SnCSi4 (P2/c)

SnCSi4 was built from GeSi2 (I41/amd; itself made from Si by substitution) by replacing Ge by Sn, then replacing 50% of the Sn by C in an ordered pattern.

VASP relaxed the cell in PBEsol, with PBE PAW potentials (C, Si, Sn_d), a 520 eV cutoff, Gaussian smearing of 0.1 eV. A copy was also relaxed with the machine-learned potential PET-OMat-S.

Computing times, on virtual CPUs of a shared server
Method | k-points | One run
PBEsol (VASP) | 5×5×5 | 4.5 min on 1 CPU
r2SCAN (VASP) | 5×5×5 | 5.3 min on 2 CPUs
PET-OMat-S | n/a | under 1 s on 1 CPU
One run is the wall time to compute the 12-atom cell from scratch, at fixed geometry with those k-points, plus any analysis of its bands, orbitals and charges, which differs between methods.

The formation energy's elemental references include diamond-cubic C.

data_SnCSi4
_symmetry_space_group_name_H-M 'P2/c'
_symmetry_Int_Tables_number 13
_cell_length_a 5.291
_cell_length_b 5.302
_cell_length_c 8.041
_cell_angle_alpha 90
_cell_angle_beta 109.02
_cell_angle_gamma 90
loop_
_atom_site_label
_atom_site_fract_x
_atom_site_fract_y
_atom_site_fract_z
Si1 0.1177 0.1738 0.0793
Si2 0.2828 0.5738 0.4028
C1 0 0.3503 0.25
Sn1 0.5 0.105 0.75

Formation energy (eV/atom): PBEsol gives 0.252, PET-OMat-S gives 0.259
Volume per atom (Å³): PBEsol gives 17.77, PET-OMat-S gives 18.22
Bulk modulus (GPa): PET-OMat-S gives 94

It has no band gap in PBEsol.

At 0 K, PET-OMat-S finds no imaginary vibration in a supercell of 48 atoms. In PBEsol it is unstable against its elements.